Relaxed structures: SrMgCu2

One point defect at a time was put into SrMgCu2: Cu vacancy; Mg-on-Cu antisite; Cu interstitial. The perfect cell has 32 atoms. Its lattice was held, and the atoms relaxed.

A neutral Cu vacancy in SrMgCu2 (P63/mmc), 32-atom cell, relaxed in r2SCAN:
{"group": "P3m1", "cell": {"a": 8.932, "c": 10.634}, "sites": [["Cu", "1a", 0, 0, 0.9649], ["Cu", "1c", "2/3", "1/3", 0.0355], ["Cu", "1c", "2/3", "1/3", 0.4671], ["Cu", "3d", 0.0003, 0.5001, 0.9657], ["Cu", "3d", 0.1665, 0.333, 0.0355], ["Cu", "3d", 0.174, 0.348, 0.4578], ["Cu", "3d", 0.5019, 0.0038, 0.5346], ["Mg", "1b", "1/3", "2/3", 0.0013], ["Mg", "1b", "1/3", "2/3", 0.5091], ["Mg", "3d", 0.3177, 0.1589, 0.4993], ["Mg", "3d", 0.3332, 0.1666, 0.9992], ["Sr", "1a", 0, 0, 0.2529], ["Sr", "1c", "2/3", "1/3", 0.7497], ["Sr", "3d", 0.1695, 0.3389, 0.7518], ["Sr", "3d", 0.5004, 0.0008, 0.2503]]}

A neutral Cu vacancy in SrMgCu2 (P63/mmc), 32-atom cell, relaxed in PBEsol:
{"group": "P3m1", "cell": {"a": 8.877, "c": 10.425}, "sites": [["Cu", "1a", 0, 0, 0.9626], ["Cu", "1c", "2/3", "1/3", 0.0375], ["Cu", "1c", "2/3", "1/3", 0.4652], ["Cu", "3d", 0.0003, 0.5002, 0.9634], ["Cu", "3d", 0.1664, 0.3329, 0.038], ["Cu", "3d", 0.1741, 0.3481, 0.4551], ["Cu", "3d", 0.5021, 0.0042, 0.5368], ["Mg", "1b", "1/3", "2/3", 0.002], ["Mg", "1b", "1/3", "2/3", 0.5104], ["Mg", "3d", 0.3168, 0.1584, 0.4998], ["Mg", "3d", 0.3332, 0.1666, 0.9993], ["Sr", "1a", 0, 0, 0.2521], ["Sr", "1c", "2/3", "1/3", 0.7497], ["Sr", "3d", 0.1694, 0.3388, 0.7517], ["Sr", "3d", 0.5007, 0.0013, 0.2503]]}

A neutral Mg-on-Cu antisite in SrMgCu2 (P63/mmc), 32-atom cell, relaxed in r2SCAN:
{"group": "P3m1", "cell": {"a": 8.932, "c": 10.634}, "sites": [["Cu", "1a", 0, 0, 0.9576], ["Cu", "1c", "2/3", "1/3", 0.0303], ["Cu", "1c", "2/3", "1/3", 0.4585], ["Cu", "3d", 0.0031, 0.5016, 0.5336], ["Cu", "3d", 0.1663, 0.3327, 0.0373], ["Cu", "3d", 0.1674, 0.3348, 0.4685], ["Cu", "3d", 0.5, 0.0001, 0.9657], ["Mg", "1a", 0, 0, 0.5609], ["Mg", "1b", "1/3", "2/3", 0.0083], ["Mg", "1b", "1/3", "2/3", 0.4967], ["Mg", "3d", 0.3327, 0.1663, 0.9976], ["Mg", "3d", 0.3451, 0.1725, 0.4919], ["Sr", "1a", 0, 0, 0.2437], ["Sr", "1c", "2/3", "1/3", 0.7462], ["Sr", "3d", 0.1754, 0.3509, 0.7562], ["Sr", "3d", 0.5001, 0.0003, 0.2485]]}

A neutral Mg-on-Cu antisite in SrMgCu2 (P63/mmc), 32-atom cell, relaxed in PBEsol:
{"group": "P3m1", "cell": {"a": 8.877, "c": 10.425}, "sites": [["Cu", "1a", 0, 0, 0.9534], ["Cu", "1c", "2/3", "1/3", 0.0328], ["Cu", "1c", "2/3", "1/3", 0.4566], ["Cu", "3d", 0.0002, 0.5001, 0.9637], ["Cu", "3d", 0.0028, 0.5014, 0.5358], ["Cu", "3d", 0.1662, 0.3324, 0.0395], ["Cu", "3d", 0.1672, 0.3345, 0.4665], ["Mg", "1a", 0, 0, 0.5691], ["Mg", "1b", "1/3", "2/3", 0.0106], ["Mg", "1b", "1/3", "2/3", 0.4941], ["Mg", "3d", 0.3323, 0.1662, 0.9964], ["Mg", "3d", 0.3438, 0.1719, 0.4911], ["Sr", "1a", 0, 0, 0.2446], ["Sr", "1c", "2/3", "1/3", 0.7462], ["Sr", "3d", 0.1771, 0.3543, 0.7562], ["Sr", "3d", 0.5005, 0.001, 0.2484]]}

A neutral Cu interstitial in SrMgCu2 (P63/mmc), 32-atom cell, relaxed in r2SCAN (doubtful: the result may have an error that comes from the set-up or the analysis):
{"group": "Amm2", "cell": {"a": 10.634, "b": 8.932, "c": 15.471}, "sites": [["Cu", "2a", 0, 0, 0.8665], ["Cu", "4c", 0.2138, 0, 0.8267], ["Cu", "4c", 0.2182, 0, 0.334], ["Cu", "4c", 0.2817, 0, 0.1609], ["Cu", "4c", 0.2876, 0, 0.6672], ["Cu", "8f", 0.2179, 0.2496, 0.082], ["Cu", "8f", 0.2867, 0.2493, 0.4155], ["Mg", "4c", 0.2219, 0, 0.9929], ["Mg", "4c", 0.2663, 0, 0.501], ["Mg", "8f", 0.2479, 0.2483, 0.2491], ["Sr", "2a", 0, 0, 0.1663], ["Sr", "2a", 0, 0, 0.6661], ["Sr", "2b", 0.5, 0, 0.3298], ["Sr", "2b", 0.5, 0, 0.8328], ["Sr", "4d", 0, 0.2094, 0.4268], ["Sr", "4e", 0.5, 0.2407, 0.0802]]}

A neutral Cu interstitial in SrMgCu2 (P63/mmc), 32-atom cell, relaxed in PBEsol (doubtful: the result may have an error that comes from the set-up or the analysis):
{"group": "Amm2", "cell": {"a": 10.425, "b": 8.877, "c": 15.376}, "sites": [["Cu", "2a", 0, 0, 0.8691], ["Cu", "4c", 0.2159, 0, 0.8264], ["Cu", "4c", 0.2165, 0, 0.3341], ["Cu", "4c", 0.2838, 0, 0.1604], ["Cu", "4c", 0.2904, 0, 0.6671], ["Cu", "8f", 0.2156, 0.2496, 0.5817], ["Cu", "8f", 0.2884, 0.2495, 0.9154], ["Mg", "4c", 0.217, 0, 0.993], ["Mg", "4c", 0.2701, 0, 0.5006], ["Mg", "8f", 0.2472, 0.248, 0.2489], ["Sr", "2a", 0, 0, 0.1678], ["Sr", "2a", 0, 0, 0.6669], ["Sr", "2b", 0.5, 0, 0.3284], ["Sr", "2b", 0.5, 0, 0.8337], ["Sr", "4d", 0, 0.2074, 0.4269], ["Sr", "4e", 0.5, 0.2386, 0.0801]]}
